Relaxed structures: GaS

In a sheet of GaS, one S atom in 18 was replaced by As, Se or Br. All runs used one cell of 36 atoms, in which the atoms and the in-plane lattice relaxed.

A sheet of GaS, relaxed in PBEsol (GPAW):
36
Lattice="10.7832 0 0 -5.3916 9.3385 0 0 0 17.613" pbc="T T F"
S 0 2.075 6.486
S 3.594 2.075 6.486
S 7.189 2.075 6.486
S -1.797 5.188 6.486
S 1.797 5.188 6.486
S 5.392 5.188 6.486
S -3.594 8.301 6.486
S 0 8.301 6.486
S 3.594 8.301 6.486
Ga 0 0 7.585
Ga 3.594 0 7.585
Ga 7.189 0 7.585
Ga -1.797 3.113 7.585
Ga 1.797 3.113 7.585
Ga 5.392 3.113 7.585
Ga -3.594 6.226 7.585
Ga 0 6.226 7.585
Ga 3.594 6.226 7.585
Ga 0 0 10.028
Ga 3.594 0 10.028
Ga 7.189 0 10.028
Ga -1.797 3.113 10.028
Ga 1.797 3.113 10.028
Ga 5.392 3.113 10.028
Ga -3.594 6.226 10.028
Ga 0 6.226 10.028
Ga 3.594 6.226 10.028
S 1.797 1.038 11.127
S 5.392 1.038 11.127
S 8.986 1.038 11.127
S 0 4.15 11.127
S 3.594 4.15 11.127
S 7.189 4.15 11.127
S -1.797 7.263 11.127
S 1.797 7.263 11.127
S 5.392 7.263 11.127

As substituting for S in a sheet of GaS, 1 in 18, spin-polarized, relaxed in PBEsol (GPAW):
36
Lattice="10.8706 0 0 -5.4353 9.4142 0 0 0 17.613" pbc="T T F"
As 0 2.092 6.503
S 3.674 2.095 6.508
S 7.196 2.095 6.508
S 5.435 5.23 6.54
S -1.84 5.273 6.508
S 1.84 5.273 6.508
S -3.601 8.323 6.508
S 3.601 8.323 6.508
S 0 8.368 6.469
Ga 1.868 3.17 7.544
Ga 9.003 3.17 7.544
Ga 5.435 9.35 7.544
Ga 5.435 3.142 7.626
Ga 0 6.288 7.569
Ga 3.627 6.274 7.626
Ga 7.243 6.274 7.626
Ga -1.801 9.408 7.569
Ga 1.801 9.408 7.569
Ga 1.848 3.159 10.01
Ga 9.023 3.159 10.01
Ga 0 6.299 10.01
Ga -1.792 9.403 10.01
Ga 1.792 9.403 10.01
Ga 5.435 9.373 10.01
Ga 5.435 3.145 10.065
Ga 3.629 6.273 10.065
Ga 7.241 6.273 10.065
S 1.81 1.047 11.048
S 9.06 1.047 11.048
S 0 4.182 11.048
S 5.435 1.038 11.123
S -1.805 7.326 11.123
S 1.805 7.326 11.123
S 3.628 4.187 11.164
S 7.242 4.187 11.164
S 5.435 7.317 11.164

Se substituting for S in a sheet of GaS, 1 in 18, relaxed in PBEsol (GPAW):
36
Lattice="10.8107 0 0 -5.4053 9.3623 0 0 0 17.613" pbc="T T F"
Se 0 2.081 6.331
S 3.62 2.081 6.495
S 7.19 2.081 6.495
S -1.81 5.216 6.495
S 1.81 5.216 6.495
S 5.405 5.201 6.505
S -3.595 8.307 6.495
S 0 8.322 6.491
S 3.595 8.307 6.495
Ga 1.826 3.135 7.581
Ga 5.405 3.122 7.601
Ga 8.984 3.135 7.581
Ga 0 6.244 7.588
Ga 3.604 6.241 7.601
Ga 7.206 6.241 7.601
Ga 5.405 9.334 7.581
Ga -1.8 9.361 7.588
Ga 1.8 9.361 7.588
Ga 1.805 3.123 10.024
Ga 5.405 3.122 10.041
Ga 9.006 3.123 10.024
Ga 0 6.244 10.03
Ga 3.605 6.241 10.041
Ga 7.206 6.241 10.041
Ga -1.8 9.361 10.03
Ga 1.8 9.361 10.03
Ga 5.405 9.359 10.024
S 1.8 1.041 11.116
S 5.405 1.038 11.129
S 9.011 1.041 11.116
S 0 4.159 11.116
S 3.601 4.16 11.134
S 7.21 4.16 11.134
S -1.8 7.283 11.129
S 1.8 7.283 11.129
S 5.405 7.285 11.134

Br substituting for S in a sheet of GaS, 1 in 18, spin-polarized, relaxed in PBEsol (GPAW):
36
Lattice="10.8081 0 0 -5.4041 9.3601 0 0 0 17.613" pbc="T T F"
Br 0 2.08 5.938
S 3.608 2.082 6.504
S 7.2 2.082 6.504
S -1.805 5.204 6.504
S 1.805 5.204 6.504
S 5.404 5.2 6.505
S -3.602 8.315 6.504
S 0 8.32 6.493
S 3.602 8.315 6.504
Ga 3.604 -0.001 7.594
Ga 7.204 -0.001 7.594
Ga 1.826 3.135 7.6
Ga 5.404 3.128 7.614
Ga 8.982 3.135 7.6
Ga 0 6.242 7.594
Ga 3.609 6.236 7.614
Ga 7.199 6.236 7.614
Ga 5.404 9.331 7.6
Ga 1.804 3.122 10.049
Ga 9.004 3.122 10.049
Ga 0 6.248 10.034
Ga -1.794 9.356 10.034
Ga 1.794 9.356 10.034
Ga 5.404 9.356 10.049
Ga 5.404 3.131 10.057
Ga 3.612 6.235 10.057
Ga 7.196 6.235 10.057
S 1.803 1.039 11.115
S 5.404 1.039 11.133
S 9.005 1.039 11.115
S 0 4.162 11.115
S -1.801 7.281 11.133
S 1.801 7.281 11.133
S 3.62 4.17 11.162
S 7.188 4.17 11.162
S 5.404 7.261 11.162
